Tetragonal WRuAg2 from first principles

This crystal was modelled from WRuNi2 (I-4m2) by replacing Ni by Ag.

Method
r2SCAN: meta-GGA DFT (our DFT code), gave the structure
HSE06: hybrid DFT (our DFT code), relaxed for itself
PBEsol: plane-wave DFT (our DFT code), relaxed for itself
PET-OMat-S: machine-learned potential, relaxed for itself

Computing times, on virtual CPUs of a shared AMD EPYC server
Method | k-points | One run
r2SCAN (our DFT code) | 13×13×13 | 78 s on 1 CPU
PBEsol (our DFT code) | 13×13×13 | 50 s on 1 CPU
TASK (VASP) | 13×13×13 | not given
revTPSS (VASP) | 13×13×13 | not given
HSE06 (our DFT code) | 11×11×11 | 53 s on 8 CPUs
HSE12s (our DFT code) | 11×11×11 | 58 s on 8 CPUs
PET-OMat-S | n/a | under 1 s on 1 CPU
One run is the wall time to compute the 4-atom cell from scratch, at fixed geometry with those k-points, plus any analysis of its bands, orbitals and charges, which differs between methods.

A machine-learned potential finds that this structure, once disturbed, distorts and gains at least 26 meV per atom. The Fermi velocity is from interpolated bands, which at times puts it 10 to 20% too low. HSE06 tends to make a metal's bands too wide and its moments too large, so a GGA is often nearer to measurement. The density of states is a broadened average over interpolated bands, and can be 20% or more from the value at the Fermi level itself.

Structure
The crystal is tetragonal (I-4m2). Its primitive cell in POSCAR format:
WRuAg2
1.0
-2.0024 2.0024 3.858
2.0024 -2.0024 3.858
2.0024 2.0024 -3.858
Ag Ru W
2 1 1
Direct
0.5 0.5 0
0.25 0.75 0.5
0.75 0.25 0.5
0 0 0

Properties
Property | r2SCAN | HSE06 | PBEsol | PET-OMat-S
Formation energy (eV/atom) | 0.617 | 0.683 | 0.541 | 0.583
Volume per atom (Å³) | 15.47 | 15.37 | 15.18 | 15.82
Density of states at E_F (states/eV per atom) | 0.58 | 0.39 | 0.58 | n/a
Highest phonon at Γ (cm⁻¹) | 209 | 213 | 212 | 199
Mean Fermi velocity (10⁵ m/s) | 2.9 | 3.5 | 3.1 | n/a

It has no band gap in r2SCAN, and the states at the Fermi level are mainly W d and Ru d. It has none in HSE06 or HSE12s either.

Stability
At 0 K, r2SCAN finds no imaginary vibration at the zone centre, though PBEsol finds it unstable against strain. In r2SCAN it is unstable against its elements.